Relaxed structures from a DFT study of Li on In's site in In2O3 (Ia-3); C2-symmetric In site

They can include metastable forms, forms that only their symmetry keeps from distorting, and reference structures, such as a clean host or a free molecule. Many lattices were held, and may come from another functional.

A supercell with the defect (31 In, 1 Li and 48 O atoms, charge -2), relaxed in r2SCAN:
80
Lattice="0 0 -10.1756 0 10.1756 0 10.1756 0 0" pbc="T T T"
In 7.624 2.189 -10.171
In 2.565 2.869 -10.166
In 0.008 5.086 -10.17
In 5.08 5.1 -10.162
In 7.622 7.294 -10.164
In 2.563 8.019 -10.113
In 0.036 10.172 -10.139
In 5.052 10.174 -10.13
O 3.713 1.391 -9.256
O 6.509 3.738 -9.21
O 1.438 6.411 -9.211
O 8.725 8.837 -9.206
O 4.183 8.675 -8.9
O 9.209 1.436 -8.831
O 0.97 3.652 -8.834
O 6.079 6.498 -8.814
O 1.335 9.196 -8.755
O 6.456 0.968 -8.749
O 3.741 4.145 -8.749
O 8.847 6.066 -8.746
In 5.05 2.503 -7.972
In 0.04 7.667 -7.987
In 7.98 0 -7.632
In 2.196 5.088 -7.631
In 7.293 5.088 -7.631
Li 2.764 10.17 -7.63
In 0.041 2.507 -7.275
In 5.05 7.673 -7.292
O 1.337 0.979 -6.508
O 8.848 4.109 -6.518
O 3.742 6.031 -6.514
O 6.456 9.207 -6.514
O 4.187 1.505 -6.361
O 6.079 3.678 -6.449
O 0.971 6.523 -6.429
O 9.208 8.74 -6.432
O 8.727 1.338 -6.058
O 1.438 3.764 -6.051
O 6.51 6.438 -6.053
O 3.711 8.787 -6.01
In 0.036 0.003 -5.124
In 5.052 0.002 -5.133
In 2.564 2.156 -5.149
In 7.622 2.881 -5.1
In 0.008 5.089 -5.093
In 5.08 5.076 -5.101
In 2.566 7.307 -5.097
In 7.624 7.987 -5.092
O 6.514 1.342 -4.113
O 3.652 3.735 -4.118
O 8.75 6.434 -4.117
O 1.42 8.826 -4.112
O 0.971 1.429 -3.736
O 9.201 3.664 -3.742
O 6.432 4.115 -3.664
O 1.348 6.063 -3.663
O 4.13 6.496 -3.733
O 6.062 8.754 -3.74
O 8.838 9.216 -3.674
O 3.739 0.965 -3.642
In 5.075 2.528 -2.894
In 0.002 7.642 -2.889
In 2.193 0 -2.543
In 7.283 0 -2.544
In 2.895 5.088 -2.544
In 7.972 5.088 -2.544
In 0.001 2.534 -2.199
In 5.074 7.648 -2.193
O 8.838 0.96 -1.414
O 4.129 3.68 -1.355
O 1.348 4.112 -1.425
O 6.433 6.061 -1.424
O 0.97 8.747 -1.352
O 3.739 9.211 -1.445
O 6.063 1.421 -1.347
O 9.202 6.512 -1.345
O 1.42 1.349 -0.975
O 8.75 3.741 -0.971
O 3.652 6.442 -0.97
O 6.514 8.834 -0.975

A supercell with the defect (63 In, 1 Li and 96 O atoms, charge -2), relaxed in r2SCAN:
160
Lattice="-10.1756 -10.1756 0 -10.1756 0 -10.1756 0 -10.1756 -10.1756" pbc="T T T"
In -15.262 -15.266 -20.345
O -11.636 -11.509 -19.379
O -14.29 -13.83 -19.006
O -16.608 -16.196 -18.923
In -13.061 -15.264 -17.813
In -12.377 -10.176 -17.807
In -15.258 -12.72 -17.458
In -10.138 -7.668 -17.455
O -16.608 -14.282 -16.688
O -13.928 -11.141 -16.689
O -8.847 -9.193 -16.68
O -14.275 -16.665 -16.624
O -11.157 -11.612 -16.607
O -16.168 -18.845 -16.53
O -18.911 -16.581 -16.23
O -13.837 -13.913 -16.229
O -11.636 -8.842 -16.236
In -12.732 -17.465 -15.271
In -20.346 -15.268 -15.268
In -15.272 -15.278 -15.271
In -10.172 -15.257 -15.264
In -17.804 -13.065 -15.26
In -12.716 -12.368 -15.262
In -15.262 -10.174 -15.258
In -10.143 -10.171 -15.297
In -7.615 -8.018 -15.325
O -13.831 -19.01 -14.291
O -16.703 -16.609 -14.289
O -11.605 -13.919 -14.288
O -8.759 -11.526 -14.275
O -13.843 -8.83 -14.289
O -11.147 -16.689 -13.92
O -16.229 -13.834 -13.923
O -14.294 -11.604 -13.919
O -9.202 -8.747 -13.903
O -11.148 -6.512 -13.918
O -13.923 -16.235 -13.837
O -19.008 -14.291 -13.837
O -8.827 -14.29 -13.839
O -11.517 -11.136 -13.844
O -6.431 -9.214 -13.81
In -15.278 -17.82 -13.079
In -10.178 -12.713 -13.065
In -17.459 -15.263 -12.72
In -12.381 -15.263 -12.719
In -13.065 -10.179 -12.71
In -7.979 -10.171 -12.724
In -2.89 -10.172 -12.729
In -12.374 -5.088 -12.72
In -10.178 -17.814 -12.373
In -15.278 -12.707 -12.361
In -5.085 -12.716 -12.385
In -10.172 -7.635 -12.377
O -11.517 -19.392 -11.595
O -8.827 -16.237 -11.6
O -13.924 -14.291 -11.602
O -16.606 -11.138 -11.629
O -6.437 -11.149 -11.595
O -11.516 -9.204 -11.596
O -8.832 -6.06 -11.602
O -11.148 -13.838 -11.519
O -19.377 -11.603 -11.536
O -9.207 -11.602 -11.512
O -14.286 -8.755 -11.523
O -4.119 -8.747 -11.52
O -6.052 -6.518 -11.516
O -11.148 -3.664 -11.522
O -11.604 -16.608 -11.151
O -16.704 -13.919 -11.15
O -6.509 -13.912 -11.142
O -13.83 -11.517 -11.148
O -3.667 -11.521 -11.15
O -8.746 -8.833 -11.133
O -11.598 -6.434 -11.143
In -7.613 -17.483 -10.164
In -10.172 -15.27 -10.175
In -12.732 -13.062 -10.168
In -7.629 -12.375 -10.176
In -10.173 -10.174 -10.173
In -5.087 -10.177 -10.181
In -12.731 -7.978 -10.171
In -2.541 -7.983 -10.177
In -7.628 -7.286 -10.179
In -10.171 -5.083 -10.171
In -5.097 -5.073 -10.168
In -12.717 -2.883 -10.171
In -17.791 -12.333 -10.115
In -15.299 -10.177 -10.126
In -10.142 -0.005 -10.142
O -16.637 -8.78 -9.255
O -8.751 -13.914 -9.207
O -11.592 -11.525 -9.207
O -6.515 -8.836 -9.206
O -13.841 -6.431 -9.205
O -3.661 -6.438 -9.21
O -8.736 -3.77 -9.209
O -16.166 -11.684 -8.91
O -9.207 -16.689 -8.835
O -14.275 -13.862 -8.815
O -6.055 -11.603 -8.828
O -11.131 -8.75 -8.83
O -0.982 -8.74 -8.832
O -9.202 -6.524 -8.831
O -6.432 -6.069 -8.751
O -8.846 -0.982 -8.759
O -11.512 -14.295 -8.75
O -8.825 -11.145 -8.747
O -13.886 -9.203 -8.749
O -3.753 -9.21 -8.75
O -11.511 -4.108 -8.745
In -10.173 -12.72 -7.979
In -15.305 -7.673 -7.965
In -5.083 -7.631 -7.981
In -10.138 -2.508 -7.984
In -7.977 -15.265 -7.632
Li -17.598 -10.174 -7.632
In -12.37 -10.176 -7.632
In -7.282 -10.176 -7.632
In -7.978 -5.086 -7.632
In -2.885 -5.087 -7.626
In -10.173 -7.631 -7.285
In -5.13 -2.503 -7.297
O -13.886 -11.148 -6.515
O -8.825 -9.206 -6.516
O -11.512 -6.056 -6.514
O -1.335 -6.068 -6.518
O -6.433 -4.155 -6.516
O -9.202 -13.827 -6.433
O -11.131 -11.601 -6.434
O -6.055 -8.749 -6.436
O -4.114 -6.521 -6.433
O -9.208 -3.662 -6.428
O -6.515 -11.516 -6.057
O -11.592 -8.827 -6.057
O -8.751 -6.437 -6.056
O -3.665 -3.745 -6.058
O -6.46 -1.396 -6.008
In -12.731 -12.373 -5.092
In -15.299 -10.175 -5.138
In -10.173 -10.178 -5.09
In -7.629 -7.976 -5.088
In -2.541 -7.292 -5.092
In -5.087 -5.085 -5.094
In -7.614 -2.868 -5.099
O -8.746 -11.518 -4.13
O -6.509 -6.44 -4.121
O -1.423 -3.742 -4.121
O -9.208 -8.749 -3.752
O -11.515 -11.147 -3.667
O -6.438 -9.203 -3.668
O -3.739 -6.06 -3.665
O -6.052 -3.683 -3.729
O -4.11 -1.42 -3.74
In -10.172 -12.716 -2.886
In -5.085 -7.635 -2.879
In -7.979 -10.181 -2.54
In -7.285 -5.088 -2.544
O -6.052 -6.493 -1.359
O -3.739 -4.116 -1.423
O -8.759 -8.825 -0.988

A supercell with the defect (31 In, 1 Li and 48 O atoms, charge -2), relaxed in HSE06:
80
Lattice="0 0 -10.1514 0 10.1514 0 10.1514 0 0" pbc="T T T"
In 7.605 2.182 -10.147
In 2.561 2.865 -10.144
In 0.009 5.073 -10.146
In 5.069 5.087 -10.138
In 7.604 7.274 -10.14
In 2.558 7.999 -10.091
In 0.034 10.147 -10.117
In 5.04 10.147 -10.105
O 3.713 1.395 -9.242
O 6.494 3.727 -9.186
O 1.434 6.395 -9.188
O 8.704 8.814 -9.182
O 4.177 8.644 -8.885
O 9.186 1.43 -8.81
O 0.971 3.644 -8.812
O 6.068 6.48 -8.793
O 6.443 0.966 -8.729
O 3.733 4.135 -8.73
O 8.827 6.052 -8.727
O 1.327 9.167 -8.741
In 5.039 2.496 -7.954
In 0.039 7.648 -7.969
Li 2.73 -0.001 -7.614
In 7.962 0 -7.614
In 2.191 5.076 -7.613
In 7.274 5.076 -7.613
In 0.039 2.504 -7.258
In 5.038 7.655 -7.273
O 1.328 0.984 -6.486
O 8.827 4.1 -6.501
O 3.733 6.017 -6.497
O 6.443 9.185 -6.497
O 6.068 3.672 -6.434
O 0.971 6.507 -6.414
O 9.186 8.722 -6.417
O 4.179 1.51 -6.341
O 8.705 1.337 -6.046
O 1.434 3.756 -6.039
O 6.495 6.424 -6.04
O 3.713 8.757 -5.985
In 0.034 0.004 -5.11
In 5.04 0.005 -5.122
In 2.558 2.153 -5.136
In 7.604 2.877 -5.087
In 0.009 5.078 -5.081
In 5.07 5.065 -5.089
In 2.561 7.287 -5.083
In 7.605 7.97 -5.08
O 6.498 1.341 -4.101
O 3.646 3.727 -4.106
O 8.731 6.42 -4.105
O 1.415 8.805 -4.101
O 0.969 1.424 -3.724
O 9.179 3.657 -3.733
O 6.419 4.104 -3.656
O 1.347 6.05 -3.655
O 4.12 6.479 -3.722
O 6.051 8.735 -3.73
O 8.815 9.192 -3.665
O 3.729 0.966 -3.633
In 5.064 2.522 -2.888
In 0.002 7.624 -2.884
In 2.187 0 -2.538
In 7.264 0 -2.538
In 2.891 5.076 -2.538
In 7.956 5.076 -2.538
In 0.002 2.528 -2.192
In 5.064 7.629 -2.187
O 8.816 0.96 -1.411
O 4.119 3.672 -1.353
O 1.347 4.101 -1.421
O 6.42 6.047 -1.419
O 0.969 8.727 -1.351
O 3.729 9.186 -1.443
O 6.052 1.416 -1.345
O 9.18 6.494 -1.343
O 1.415 1.346 -0.974
O 8.731 3.731 -0.97
O 3.647 6.425 -0.97
O 6.498 8.81 -0.975

A supercell with the defect (31 In, 1 Li and 48 O atoms, charge -2), relaxed in PBEsol:
80
Lattice="0 0 -10.1698 0 10.1698 0 10.1698 0 0" pbc="T T T"
In 7.62 2.186 -10.165
In 2.567 2.868 -10.161
In 0.009 5.082 -10.164
In 5.078 5.097 -10.157
In 7.618 7.287 -10.159
In 2.562 8.016 -10.109
In 0.036 10.164 -10.133
In 5.049 10.168 -10.125
O 3.703 1.384 -9.24
O 6.504 3.735 -9.202
O 1.437 6.408 -9.205
O 8.721 8.832 -9.199
O 4.175 8.678 -8.889
O 9.202 1.433 -8.825
O 0.972 3.65 -8.828
O 6.076 6.494 -8.81
O 6.451 0.969 -8.745
O 3.741 4.14 -8.744
O 8.843 6.064 -8.743
O 1.337 9.193 -8.749
In 5.048 2.502 -7.968
In 0.041 7.664 -7.986
In 7.976 0 -7.627
In 2.193 5.085 -7.627
In 7.287 5.085 -7.627
Li 2.776 10.167 -7.627
In 0.041 2.505 -7.268
In 5.047 7.668 -7.287
O 1.34 0.976 -6.507
O 8.843 4.106 -6.512
O 3.741 6.03 -6.51
O 6.451 9.201 -6.509
O 4.179 1.497 -6.362
O 6.076 3.676 -6.445
O 0.973 6.519 -6.426
O 9.202 8.737 -6.43
O 8.723 1.338 -6.056
O 6.505 6.434 -6.052
O 1.438 3.762 -6.048
O 3.703 8.787 -6.016
In 0.036 0.005 -5.122
In 5.049 0.001 -5.129
In 2.563 2.154 -5.145
In 7.618 2.882 -5.096
In 0.009 5.088 -5.091
In 5.078 5.073 -5.098
In 2.567 7.302 -5.094
In 7.62 7.984 -5.089
O 6.509 1.341 -4.109
O 3.652 3.733 -4.115
O 8.747 6.431 -4.114
O 1.418 8.822 -4.109
O 0.972 1.428 -3.734
O 9.197 3.665 -3.74
O 6.43 4.111 -3.663
O 1.349 6.062 -3.663
O 4.127 6.492 -3.731
O 6.059 8.751 -3.739
O 8.833 9.21 -3.674
O 3.736 0.965 -3.642
In 5.073 2.527 -2.894
In 0.002 7.638 -2.891
In 2.19 0 -2.542
In 7.277 0 -2.542
In 2.896 5.085 -2.542
In 7.971 5.085 -2.543
In 0.002 2.532 -2.195
In 5.073 7.643 -2.19
O 8.833 0.96 -1.411
O 4.127 3.678 -1.354
O 1.349 4.108 -1.421
O 6.43 6.058 -1.423
O 0.972 8.742 -1.351
O 3.736 9.204 -1.442
O 6.06 1.418 -1.346
O 9.197 6.506 -1.345
O 1.418 1.347 -0.975
O 8.747 3.738 -0.972
O 3.653 6.438 -0.97
O 6.508 8.828 -0.975
